CaCd2Zn5O8 (P3m1)

CaCd2Zn5O8 was modelled from MgCd2Zn5O8 (P3m1; itself made from ZnO by substitution) by replacing Mg by Ca.

Method
We optimised the atoms and lattice with plane-wave PBEsol, keeping the symmetry. For comparison we relaxed it with the machine-learned potential SevenNet-0.

Computing times, on virtual CPUs of a shared Intel Xeon (Granite Rapids) server
Method | k-points | One run
PBEsol | 11×11×2 | 60 s on 4 CPUs
SevenNet-0 | n/a | 1.4 s on 1 CPU
One run is the wall time to compute the 16-atom cell from scratch, at fixed geometry with those k-points, plus any analysis of its bands, orbitals and charges, which differs between methods.

Structure
The crystal is trigonal (P3m1). Its primitive cell in fractional coordinates:
a, b, c = 3.359, 3.359, 21.947 Å; α, β, γ = 90°, 90°, 120°
O 0.6667 0.3333 0.2221
O 0.3333 0.6667 0.1058
O 0.6667 0.3333 0.4511
O 0.3333 0.6667 0.337
O 0.6667 0.3333 0.7342
O 0.3333 0.6667 0.5917
O 0.6667 0.3333 0.9631
O 0.3333 0.6667 0.8491
Ca 0.3333 0.6667 0.0025
Zn 0.6667 0.3333 0.1329
Zn 0.6667 0.3333 0.3625
Zn 0.3333 0.6667 0.2476
Zn 0.6667 0.3333 0.8746
Zn 0.3333 0.6667 0.7597
Cd 0.6667 0.3333 0.6339
Cd 0.3333 0.6667 0.4927

Ca has 4 O at 2.12 to 2.27 Å; Zn has 4 O at 1.94 to 2.03 Å; Cd has 4 O at 2.14 to 2.20 Å.

Properties
Method | Band gap (eV) | Formation energy (eV/atom) | Volume per atom (Å³)
PBEsol | 0.09 | −1.475 | 13.41
SevenNet-0 | n/a | n/a | 14.17

The PBEsol gap is so narrow that the bands may be crossed or inverted.